Relaxed structures: CdZn4SSe4

In CdZn4SSe4, every Zn atom was replaced by Be, Mg, Sn or Hg. Each began in the structure of CdZn4SSe4, and the atoms and the lattice relaxed within its symmetry.

CdSn4SSe4 (Imm2), held on the lattice of CdZn4SSe4, relaxed in PBE (VASP):
{"group": "Imm2", "cell": {"a": 4.081, "b": 20.35, "c": 5.787}, "sites": [["Cd", "2a", 0, 0, 0.1412], ["S", "2b", 0, 0.5, 0.4044], ["Se", "4d", 0, 0.1284, 0.2607], ["Se", "4d", 0, 0.3209, 0.3003], ["Sn", "4d", 0, 0.2722, 0.769], ["Sn", "4d", 0, 0.4271, 0.0222]]}
